Relaxed structures: ScMnF5

In ScMnF5, every F atom was replaced by H, Cl or Br. Each began in the structure of ScMnF5, and the atoms and the lattice relaxed within its symmetry.

ScMnF5 (C2/c), spin-polarized, relaxed in HISS:
{"group": "C2/c", "cell": {"a": 8.877, "b": 6.485, "c": 7.756, "beta": 116.18}, "sites": [["F", "4e", 0, 0.1042, 0.75], ["F", "8f", 0.0203, 0.3008, 0.4562], ["F", "8f", 0.2472, 0.0379, 0.1329], ["Mn", "4e", 0, 0.474, 0.75], ["Sc", "4a", 0, 0, 0]]}

ScMnCl5 (C2/c), spin-polarized, relaxed in r2SCAN:
{"group": "C2/c", "cell": {"a": 9.796, "b": 9.446, "c": 9.744, "beta": 120.11}, "sites": [["Cl", "4e", 0, 0.1897, 0.25], ["Cl", "8f", 0.1164, 0.2036, 0.6552], ["Cl", "8f", 0.1829, 0.4932, 0.9771], ["Mn", "4e", 0, 0.3679, 0.75], ["Sc", "4d", 0.25, 0.25, 0.5]]}

ScMnCl5 (C2/c), spin-polarized, relaxed in HSE06:
{"group": "C2/c", "cell": {"a": 9.858, "b": 9.882, "c": 9.709, "beta": 120.22}, "sites": [["Cl", "4e", 0, 0.1929, 0.25], ["Cl", "8f", 0.1172, 0.2175, 0.6575], ["Cl", "8f", 0.1887, 0.4969, 0.4733], ["Mn", "4e", 0, 0.3785, 0.75], ["Sc", "4d", 0.25, 0.25, 0.5]]}

ScMnCl5 (C2/c), spin-polarized, relaxed in HISS:
{"group": "C2/c", "cell": {"a": 9.833, "b": 9.827, "c": 9.68, "beta": 120.14}, "sites": [["Cl", "4e", 0, 0.3067, 0.25], ["Cl", "8f", 0.1181, 0.2848, 0.6579], ["Cl", "8f", 0.1874, 0.0028, 0.4752], ["Mn", "4e", 0, 0.1224, 0.75], ["Sc", "4d", 0.25, 0.25, 0.5]]}

ScMnBr5 (C2/c), spin-polarized, relaxed in r2SCAN:
{"group": "C2/c", "cell": {"a": 10.311, "b": 10.0, "c": 10.32, "beta": 119.69}, "sites": [["Br", "4e", 0, 0.3131, 0.25], ["Br", "8f", 0.113, 0.2983, 0.6547], ["Br", "8f", 0.1854, 0.0087, 0.9795], ["Mn", "4e", 0, 0.1281, 0.75], ["Sc", "4d", 0.25, 0.25, 0.5]]}

ScMnBr5 (C2/c), spin-polarized, relaxed in HSE06:
{"group": "C2/c", "cell": {"a": 10.363, "b": 10.41, "c": 10.273, "beta": 119.75}, "sites": [["Br", "4e", 0, 0.1896, 0.25], ["Br", "8f", 0.1139, 0.214, 0.6571], ["Br", "8f", 0.1914, 0.4999, 0.477], ["Mn", "4e", 0, 0.3818, 0.75], ["Sc", "4d", 0.25, 0.25, 0.5]]}

ScMnBr5 (C2/c), spin-polarized, relaxed in HISS:
{"group": "C2/c", "cell": {"a": 10.329, "b": 10.329, "c": 10.237, "beta": 119.64}, "sites": [["Br", "4e", 0, 0.3105, 0.25], ["Br", "8f", 0.1148, 0.2892, 0.6575], ["Br", "8f", 0.1897, 0.0007, 0.9793], ["Mn", "4e", 0, 0.1194, 0.75], ["Sc", "4d", 0.25, 0.25, 0.5]]}
